Relaxed structures: Cu4SnP10

In Cu4SnP10, every Sn atom was replaced by Si, Ge or Pb. Each began in the structure of Cu4SnP10, and the atoms and the lattice relaxed within its symmetry.

Cu4SnP10 (R3m), relaxed in PBEsol:
{"group": "R3m", "cell": {"a": 7.194, "c": 17.647}, "sites": [["Cu", "3a", 0, 0, 0.9996], ["Cu", "9b", 0.0125, 0.5062, 0.1281], ["P", "3a", 0, 0, 0.1257], ["P", "9b", 0.0086, 0.5043, 0.0014], ["P", "9b", 0.1677, 0.3355, 0.9566], ["P", "9b", 0.1684, 0.3367, 0.833], ["Sn", "3a", 0, 0, 0.5727]]}
